Computed properties of MnFeCo (Cmme)

This crystal was derived from MnFe2 (Fmmm; itself made from Fe by substitution) by making a 2 + 2 superlattice of Fe and Co (010) planes ({110} on the underlying cubic axes).

Structure relaxed by PBEsol in the program VASP. Also run on that structure: SCAN (VASP). Relaxed separately: the machine-learned potential PET-OMat-S.

Computing times, on virtual CPUs of a shared Intel Xeon server
Method | k-points | One run
PBEsol (VASP) | 11×11×4 | 4.1 min on 16 CPUs
SCAN (VASP) | 11×11×4 | 63 min on 16 CPUs
PET-OMat-S | n/a | under 1 s on 1 CPU
One run is the wall time to compute the 12-atom cell from scratch, at fixed geometry with those k-points, plus any analysis of its bands, orbitals and charges, which differs between methods.

The formation energy's elemental references include antiferromagnetic fcc Mn. The density of states is a broadened average over interpolated bands, and can be 20% or more from the value at the Fermi level itself. The spins were started parallel, and another order may lie lower.

The crystal is orthorhombic (Cmme). Its primitive cell in fractional coordinates:
a, b, c = 2.75, 6.108, 7.903 Å; α, β, γ = 90°, 90°, 103.01°
Mn 0 0 0.9972
Mn 0 0 0.5035
Mn 0.5 0 0.2528
Mn 0.5 0 0.7465
Co 0.6658 0.3315 0.9995
Co 0.1658 0.3315 0.2505
Co 0.3342 0.6685 0.9995
Co 0.8342 0.6685 0.2505
Fe 0.6667 0.3334 0.499
Fe 0.1667 0.3334 0.751
Fe 0.3333 0.6666 0.499
Fe 0.8333 0.6666 0.751

At 0 K, PET-OMat-S finds no imaginary vibration in a supercell of 24 atoms. In PBEsol it is unstable against its elements.

Property | PBEsol | PET-OMat-S | SCAN
Formation energy (eV/atom) | 0.095 | 0.056 | n/a
Spin moment per atom (μB) | 1.73 | n/a | 1.97
Volume per atom (Å³) | 10.78 | 11.41 | n/a
Bulk modulus (GPa) | n/a | 133 | n/a
Density of states within 0.4 eV of E_F (states/eV per atom) | 1.37 | n/a | 0.67

It has no band gap in PBEsol, and the states at the Fermi level are mainly Mn d and Co d. The force field MEAM disagrees on the bulk modulus, giving 177 GPa.